Relaxed structures: NiTe2

In NiTe2, every Ni atom was replaced by Co, Pd or Pt. Each began in the structure of NiTe2, and the atoms and the lattice relaxed within its symmetry.

PdTe2 (P-3m1), held on the lattice of NiTe2, relaxed in rev-vdW-DF2 (VASP):
{"group": "P-3m1", "cell": {"a": 3.864, "c": 5.258}, "sites": [["Pd", "1a", 0, 0, 0], ["Te", "2d", "1/3", "2/3", 0.2809]]}
